Relaxed structures: Sn2Cd2Se3Te

Hydrostatic pressure was applied to Sn2Cd2Se3Te. The atoms and the lattice relaxed at each pressure.

Sn2Cd2Se3Te (C2/m), relaxed in SOGGA (VASP):
{"group": "C2/m", "cell": {"a": 13.67, "b": 4.181, "c": 7.117, "beta": 100.11}, "sites": [["Cd", "4i", 0.1239, 0.5, 0.3886], ["Se", "2c", 0, 0, 0.5], ["Se", "4i", 0.2425, 0, 0.2688], ["Sn", "4i", 0.1346, 0, 0.8641], ["Te", "2b", 0, 0.5, 0]]}

Sn2Cd2Se3Te (C2/m), at 0.5 GPa, relaxed in r2SCAN (VASP):
{"group": "C2/m", "cell": {"a": 13.86, "b": 4.235, "c": 7.252, "beta": 100.53}, "sites": [["Cd", "4i", 0.1255, 0.5, 0.3876], ["Se", "2c", 0, 0, 0.5], ["Se", "4i", 0.2441, 0, 0.2694], ["Sn", "4i", 0.133, 0, 0.862], ["Te", "2b", 0, 0.5, 0]]}

Sn2Cd2Se3Te (C2/m), at 0.5 GPa, relaxed in PBEsol (VASP):
{"group": "C2/m", "cell": {"a": 13.714, "b": 4.191, "c": 7.142, "beta": 100.19}, "sites": [["Cd", "4i", 0.1242, 0.5, 0.3882], ["Se", "2c", 0, 0, 0.5], ["Se", "4i", 0.2428, 0, 0.2688], ["Sn", "4i", 0.1343, 0, 0.8639], ["Te", "2b", 0, 0.5, 0]]}

Sn2Cd2Se3Te (C2/m), at 0.5 GPa, relaxed in SOGGA (VASP):
{"group": "C2/m", "cell": {"a": 13.632, "b": 4.17, "c": 7.098, "beta": 100.08}, "sites": [["Cd", "4i", 0.1238, 0.5, 0.3886], ["Se", "2c", 0, 0, 0.5], ["Se", "4i", 0.2423, 0, 0.2688], ["Sn", "4i", 0.1347, 0, 0.8642], ["Te", "2b", 0, 0.5, 0]]}

Sn2Cd2Se3Te (C2/m), at 1 GPa, relaxed in r2SCAN (VASP):
{"group": "C2/m", "cell": {"a": 13.821, "b": 4.223, "c": 7.23, "beta": 100.48}, "sites": [["Cd", "4i", 0.1253, 0.5, 0.3876], ["Se", "2c", 0, 0, 0.5], ["Se", "4i", 0.2439, 0, 0.2692], ["Sn", "4i", 0.1332, 0, 0.8624], ["Te", "2b", 0, 0.5, 0]]}

Sn2Cd2Se3Te (C2/m), at 1 GPa, relaxed in PBEsol (VASP):
{"group": "C2/m", "cell": {"a": 13.676, "b": 4.181, "c": 7.122, "beta": 100.15}, "sites": [["Cd", "4i", 0.124, 0.5, 0.3882], ["Se", "2c", 0, 0, 0.5], ["Se", "4i", 0.2426, 0, 0.2688], ["Sn", "4i", 0.1344, 0, 0.8641], ["Te", "2b", 0, 0.5, 0]]}

Sn2Cd2Se3Te (C2/m), at 1 GPa, relaxed in SOGGA (VASP):
{"group": "C2/m", "cell": {"a": 13.596, "b": 4.159, "c": 7.079, "beta": 100.04}, "sites": [["Cd", "4i", 0.1236, 0.5, 0.3886], ["Se", "2c", 0, 0, 0.5], ["Se", "4i", 0.2422, 0, 0.2688], ["Sn", "4i", 0.1348, 0, 0.8643], ["Te", "2b", 0, 0.5, 0]]}

Sn2Cd2Se3Te (C2/m), at 1.5 GPa, relaxed in r2SCAN (VASP):
{"group": "C2/m", "cell": {"a": 13.782, "b": 4.212, "c": 7.209, "beta": 100.43}, "sites": [["Cd", "4i", 0.1251, 0.5, 0.3876], ["Se", "2c", 0, 0, 0.5], ["Se", "4i", 0.2437, 0, 0.2691], ["Sn", "4i", 0.1334, 0, 0.8627], ["Te", "2b", 0, 0.5, 0]]}

Sn2Cd2Se3Te (C2/m), at 1.5 GPa, relaxed in PBEsol (VASP):
{"group": "C2/m", "cell": {"a": 13.64, "b": 4.17, "c": 7.103, "beta": 100.12}, "sites": [["Cd", "4i", 0.1238, 0.5, 0.3882], ["Se", "2c", 0, 0, 0.5], ["Se", "4i", 0.2425, 0, 0.2687], ["Sn", "4i", 0.1346, 0, 0.8643], ["Te", "2b", 0, 0.5, 0]]}

Sn2Cd2Se3Te (C2/m), at 1.5 GPa, relaxed in SOGGA (VASP):
{"group": "C2/m", "cell": {"a": 13.561, "b": 4.15, "c": 7.06, "beta": 100.0}, "sites": [["Cd", "4i", 0.1235, 0.5, 0.3886], ["Se", "2c", 0, 0, 0.5], ["Se", "4i", 0.242, 0, 0.2688], ["Sn", "4i", 0.135, 0, 0.8645], ["Te", "2b", 0, 0.5, 0]]}
